Relaxed structures: Rh2ZnSn4

Films of Rh2ZnSn4 with (10-11) faces were cut to different thicknesses. Each has the bulk's composition, and bare surfaces. Indices refer to the conventional cell of the ordered crystal (R-3m). The in-plane lattice was held at the bulk's, and all atoms relaxed.

Rh2ZnSn4 (R-3m), relaxed in r2SCAN+D3(BJ)-ATM:
{"group": "R-3m", "cell": {"a": 4.313, "c": 26.771}, "sites": [["Rh", "6c", 0, 0, 0.0955], ["Sn", "6c", 0, 0, 0.1999], ["Sn", "6c", 0, 0, 0.3885], ["Zn", "3a", 0, 0, 0]]}

The (10-11) surface of Rh2ZnSn4 (R-3m), 3.7 Å film, relaxed in r2SCAN:
7
Lattice="4.3345 0 0 -2.1672 9.0356 0 0 0 15.87" pbc="T T F"
Sn 0 3.347 7.03
Sn 2.167 7.108 7.04
Rh 0 5.875 7.794
Zn 0 8.517 7.935
Rh 2.167 2.123 8.076
Sn 0 0.89 8.83
Sn 2.167 4.651 8.84

The (10-11) surface of Rh2ZnSn4 (R-3m), 3.7 Å film, relaxed in PBEsol:
7
Lattice="4.3091 0 0 -2.1545 8.9954 0 0 0 15.87" pbc="T T F"
Sn 0 3.343 7.02
Sn 2.155 7.076 7.047
Rh 0 5.85 7.82
Zn 0 8.479 7.935
Rh 2.155 2.112 8.05
Sn 0 0.886 8.823
Sn 2.155 4.62 8.85

The (10-11) surface of Rh2ZnSn4 (R-3m), 3.7 Å film, relaxed in r2SCAN+D3(BJ)-ATM:
7
Lattice="4.3128 0 0 -2.1564 9.0128 0 0 0 15.87" pbc="T T F"
Sn 0 3.333 7.028
Sn 2.156 7.097 7.023
Rh 0 5.86 7.786
Zn 0 8.495 7.935
Rh 2.156 2.118 8.084
Sn 0 0.88 8.847
Sn 2.156 4.645 8.842

The (10-11) surface of Rh2ZnSn4 (R-3m), 7.4 Å film, relaxed in r2SCAN:
14
Lattice="4.3345 0 0 -2.1672 9.0356 0 0 0 19.5666" pbc="T T F"
Sn 2.167 7.292 6.869
Sn 0 3.527 7.047
Rh 0 6.165 7.878
Zn 0 8.677 8.073
Rh 2.167 2.262 8.167
Sn 2.167 4.864 8.755
Sn 0 0.982 9.052
Sn 0 6.497 10.514
Sn 2.167 2.615 10.811
Rh 2.167 5.218 11.399
Zn 2.167 7.838 11.494
Rh 0 1.314 11.688
Sn 0 3.952 12.519
Sn 2.167 0.187 12.697

The (10-11) surface of Rh2ZnSn4 (R-3m), 7.4 Å film, relaxed in PBEsol:
14
Lattice="4.3091 0 0 -2.1545 8.9954 0 0 0 19.5666" pbc="T T F"
Sn 2.155 7.255 6.875
Sn 0 3.481 7.063
Rh 0 6.119 7.86
Zn 0 8.631 8.067
Rh 2.155 2.232 8.17
Sn 2.155 4.833 8.762
Sn 0 0.95 9.083
Sn 0 6.496 10.484
Sn 2.155 2.613 10.804
Rh 2.155 5.214 11.396
Zn 2.155 7.81 11.499
Rh 0 1.327 11.707
Sn 0 3.965 12.504
Sn 2.155 0.19 12.692

The (10-11) surface of Rh2ZnSn4 (R-3m), 7.4 Å film, relaxed in r2SCAN+D3(BJ)-ATM:
14
Lattice="4.3128 0 0 -2.1564 9.0128 0 0 0 19.5666" pbc="T T F"
Sn 2.156 7.282 6.87
Sn 0 3.508 7.045
Rh 0 6.143 7.872
Zn 0 8.649 8.084
Rh 2.156 2.248 8.172
Sn 2.156 4.846 8.755
Sn 0 0.97 9.065
Sn 0 6.49 10.502
Sn 2.156 2.614 10.811
Rh 2.156 5.212 11.394
Zn 2.156 7.824 11.483
Rh 0 1.317 11.695
Sn 0 3.952 12.521
Sn 2.156 0.178 12.697

The (10-11) surface of Rh2ZnSn4 (R-3m), 11.1 Å film, relaxed in r2SCAN:
21
Lattice="4.3345 0 0 -2.1672 9.0356 0 0 0 23.2633" pbc="T T F"
Sn 2.167 7.282 6.742
Sn 0 3.456 7.105
Rh 0 6.135 7.715
Zn 0 8.673 8.024
Rh 2.167 2.229 8.277
Sn 2.167 4.903 8.723
Sn 0 0.924 9.172
Sn 0 6.678 10.311
Sn 2.167 2.729 10.856
Rh 2.167 5.449 11.423
Zn 2.167 7.998 11.632
Rh 0 1.512 11.84
Sn 0 4.231 12.408
Sn 2.167 0.282 12.953
Sn 2.167 6.036 14.091
Sn 0 2.057 14.54
Rh 0 4.731 14.987
Zn 0 7.323 15.24
Rh 2.167 0.825 15.549
Sn 2.167 3.504 16.158
Sn 2.167 8.714 16.521

The (10-11) surface of Rh2ZnSn4 (R-3m), 11.1 Å film, relaxed in PBEsol:
21
Lattice="4.3091 0 0 -2.1545 8.9954 0 0 0 23.2633" pbc="T T F"
Sn 2.155 7.221 6.758
Sn 0 3.379 7.151
Rh 0 6.057 7.7
Zn 0 8.603 8.009
Rh 2.155 2.171 8.303
Sn 2.155 4.853 8.74
Sn 0 0.851 9.221
Sn 0 6.681 10.285
Sn 2.155 2.702 10.871
Rh 2.155 5.424 11.405
Zn 2.155 7.962 11.632
Rh 0 1.505 11.858
Sn 0 4.227 12.392
Sn 2.155 0.249 12.978
Sn 2.155 6.079 14.043
Sn 0 2.077 14.523
Rh 0 4.759 14.961
Zn 0 7.322 15.255
Rh 2.155 0.873 15.564
Sn 2.155 3.55 16.113
Sn 2.155 8.704 16.505

The (10-11) surface of Rh2ZnSn4 (R-3m), 11.1 Å film, relaxed in r2SCAN+D3(BJ)-ATM:
21
Lattice="4.3128 0 0 -2.1564 9.0128 0 0 0 23.2633" pbc="T T F"
Sn 2.156 7.262 6.748
Sn 0 3.421 7.119
Rh 0 6.097 7.712
Zn 0 8.632 8.038
Rh 2.156 2.203 8.293
Sn 2.156 4.877 8.731
Sn 0 0.89 9.197
Sn 0 6.676 10.303
Sn 2.156 2.719 10.864
Rh 2.156 5.433 11.414
Zn 2.156 7.978 11.632
Rh 0 1.509 11.85
Sn 0 4.224 12.4
Sn 2.156 0.267 12.96
Sn 2.156 6.053 14.067
Sn 0 2.066 14.533
Rh 0 4.74 14.97
Zn 0 7.324 15.225
Rh 2.156 0.846 15.551
Sn 2.156 3.522 16.145
Sn 2.156 8.693 16.516
